Relaxed structures: MgZn2O3

The Mg and Zn atoms of MgZn2O3 were arranged in different patterns on the sites that they share. All patterns used one cell of 12 atoms with 6 of these sites, and the atoms and the lattice relaxed.

MgZn2O3 (Cmc21), Cmc21 order with 33% unlike pairs, relaxed in PBE (VASP):
{"group": "Cmc2_1", "cell": {"a": 3.297, "b": 17.038, "c": 5.264}, "sites": [["Mg", "4a", 0, 0.2225, 0.5026], ["O", "4a", 0, 0.112, 0.3818], ["O", "4a", 0, 0.2243, 0.8816], ["O", "4a", 0, 0.4436, 0.3796], ["Zn", "4a", 0, 0.1123, 0.9991], ["Zn", "4a", 0, 0.4448, 0.9962]]}

MgZn2O3 (Cmc21), Cmc21 order with 56% unlike pairs, relaxed in PBE (VASP):
{"group": "Cmc2_1", "cell": {"a": 3.3, "b": 17.049, "c": 5.255}, "sites": [["Mg", "4a", 0, 0.1104, 0.5014], ["O", "4a", 0, 0.1106, 0.1213], ["O", "4a", 0, 0.2213, 0.617], ["O", "4a", 0, 0.4433, 0.1156], ["Zn", "4a", 0, 0.2222, 0.0005], ["Zn", "4a", 0, 0.4448, 0.4983]]}

MgZn2O3 (Cmc21), Cmc21 order with 44% unlike pairs, relaxed in PBE (VASP):
{"group": "Cmc2_1", "cell": {"a": 3.299, "b": 17.044, "c": 5.258}, "sites": [["Mg", "4a", 0, 0.0568, 0.9987], ["O", "4a", 0, 0.054, 0.619], ["O", "4a", 0, 0.2781, 0.1195], ["O", "4a", 0, 0.39, 0.6155], ["Zn", "4a", 0, 0.278, 0.5032], ["Zn", "4a", 0, 0.3896, 0.9983]]}

MgZn2O3 (Cm), relaxed in PBE (VASP):
{"group": "Cm", "cell": {"a": 17.082, "b": 3.298, "c": 5.25, "beta": 90.0}, "sites": [["Mg", "2a", 0.2763, 0.5, 0.5021], ["Mg", "2a", 0.4432, 0, 0.5018], ["O", "2a", 0.0539, 0.5, 0.6174], ["O", "2a", 0.1102, 0, 0.1194], ["O", "2a", 0.2226, 0, 0.6159], ["O", "2a", 0.2769, 0.5, 0.1212], ["O", "2a", 0.3878, 0.5, 0.6119], ["O", "2a", 0.4432, 0, 0.1204], ["Zn", "2a", 0.0546, 0.5, 0.0005], ["Zn", "2a", 0.1109, 0, 0.5042], ["Zn", "2a", 0.2215, 0, 0.9985], ["Zn", "2a", 0.388, 0.5, 0.9947]]}
